Relaxed structures: TaAl2

In TaAl2, every Ta atom was replaced by Ti, Nb or W. Each began in the structure of TaAl2, and the atoms and the lattice relaxed within its symmetry.

TaAl2 (Fm-3m), unstable to distortion according to a learned potential, relaxed in PBEsol (CP2K):
{"group": "Fm-3m", "cell": {"a": 6.231}, "sites": [["Al", "8c", 0.25, 0.25, 0.25], ["Ta", "4a", 0, 0, 0]]}

TiAl2 (Fm-3m), relaxed in PBE (VASP):
{"group": "Fm-3m", "cell": {"a": 6.207}, "sites": [["Al", "8c", 0.25, 0.25, 0.25], ["Ti", "4a", 0, 0, 0]]}

TiAl2 (Fm-3m), relaxed in r2SCAN (GPAW):
{"group": "Fm-3m", "cell": {"a": 6.197}, "sites": [["Al", "8c", 0.25, 0.25, 0.25], ["Ti", "4a", 0, 0, 0]]}

TiAl2 (Fm-3m), relaxed in PBEsol (CP2K):
{"group": "Fm-3m", "cell": {"a": 6.172}, "sites": [["Al", "8c", 0.25, 0.25, 0.25], ["Ti", "4a", 0, 0, 0]]}

NbAl2 (Fm-3m), unstable to distortion according to a learned potential, relaxed in PBEsol (CP2K):
{"group": "Fm-3m", "cell": {"a": 6.218}, "sites": [["Al", "8c", 0.25, 0.25, 0.25], ["Nb", "4a", 0, 0, 0]]}

WAl2 (Fm-3m), unstable to distortion according to a learned potential, relaxed in PBEsol (CP2K):
{"group": "Fm-3m", "cell": {"a": 6.078}, "sites": [["Al", "8c", 0.25, 0.25, 0.25], ["W", "4a", 0, 0, 0]]}

WAl2 (Fm-3m), held on the lattice of TaAl2, relaxed in PBE (VASP):
{"group": "Fm-3m", "cell": {"a": 6.265}, "sites": [["Al", "8c", 0.25, 0.25, 0.25], ["W", "4a", 0, 0, 0]]}

WAl2 (Fm-3m), held on the lattice of TaAl2, relaxed in PBEsol (CP2K):
{"group": "Fm-3m", "cell": {"a": 6.231}, "sites": [["Al", "8c", 0.25, 0.25, 0.25], ["W", "4a", 0, 0, 0]]}
